Relaxed structures: Co5Pt4

The outermost plane of Co on both faces of a (110) film of Co5Pt4 was replaced by Fe, Ni or Cu. The film has 18 atoms in its cell. They relaxed, at the in-plane lattice that an earlier step gave it.

A (110) film of Co5Pt4, about 11 Å thick ({100} on the underlying cubic axes), spin-polarized, relaxed in PBEsol:
18
Lattice="3.7333 0 0 -1.8667 5.5262 0 0 0 22.0609" pbc="T T F"
Pt 1.867 1.783 6.509
Pt 0 3.743 6.509
Co 0 0 6.65
Co 0 1.756 8.248
Co 1.867 3.77 8.248
Co 1.867 0 8.252
Pt 1.867 1.767 10.035
Pt 0 3.759 10.035
Co 0 0 10.053
Co 1.867 0 12.008
Pt 0 1.767 12.026
Pt 1.867 3.759 12.026
Co 0 0 13.809
Co 1.867 1.756 13.813
Co 0 3.77 13.813
Co 1.867 0 15.411
Pt 0 1.783 15.552
Pt 1.867 3.743 15.552

A (110) film of Co5Pt4, about 11 Å thick ({100} on the underlying cubic axes), with Fe for the outermost Co, spin-polarized, relaxed in PBEsol:
18
Lattice="3.7333 0 0 -1.8667 5.5262 0 0 0 22.0437" pbc="T T F"
Pt 1.867 1.785 6.488
Pt 0 3.741 6.488
Fe 0 0 6.575
Co 0 1.761 8.242
Co 1.867 3.765 8.242
Co 1.867 0 8.272
Co 0 0 10.014
Pt 1.867 1.767 10.03
Pt 0 3.759 10.03
Co 1.867 0 12.03
Pt 0 1.767 12.014
Pt 1.867 3.759 12.014
Co 0 0 13.771
Co 1.867 1.761 13.801
Co 0 3.765 13.801
Fe 1.867 0 15.468
Pt 0 1.785 15.556
Pt 1.867 3.741 15.556

A (110) film of Co5Pt4, about 11 Å thick ({100} on the underlying cubic axes), with Ni for the outermost Co, spin-polarized, relaxed in PBEsol:
18
Lattice="3.7333 0 0 -1.8667 5.5262 0 0 0 22.0437" pbc="T T F"
Pt 1.867 1.784 6.508
Pt 0 3.742 6.508
Ni 0 0 6.618
Co 0 1.784 8.248
Co 1.867 3.742 8.248
Co 1.867 0 8.253
Co 0 0 9.998
Pt 1.867 1.762 10.03
Pt 0 3.765 10.03
Co 1.867 0 12.046
Pt 0 1.762 12.014
Pt 1.867 3.765 12.014
Co 0 0 13.79
Co 1.867 1.784 13.796
Co 0 3.742 13.796
Ni 1.867 0 15.426
Pt 0 1.784 15.535
Pt 1.867 3.742 15.535

A (110) film of Co5Pt4, about 11 Å thick ({100} on the underlying cubic axes), with Cu for the outermost Co, spin-polarized, relaxed in PBEsol:
18
Lattice="3.7333 0 0 -1.8667 5.5262 0 0 0 22.0437" pbc="T T F"
Cu 0 0 6.507
Pt 1.867 1.79 6.506
Pt 0 3.736 6.506
Co 1.867 0 8.267
Co 0 1.811 8.252
Co 1.867 3.715 8.252
Co 0 0 9.967
Pt 1.867 1.76 10.029
Pt 0 3.766 10.029
Pt 0 1.76 12.014
Pt 1.867 3.766 12.014
Co 1.867 0 12.077
Co 0 0 13.777
Co 1.867 1.811 13.792
Co 0 3.715 13.792
Cu 1.867 0 15.536
Pt 0 1.79 15.538
Pt 1.867 3.736 15.538
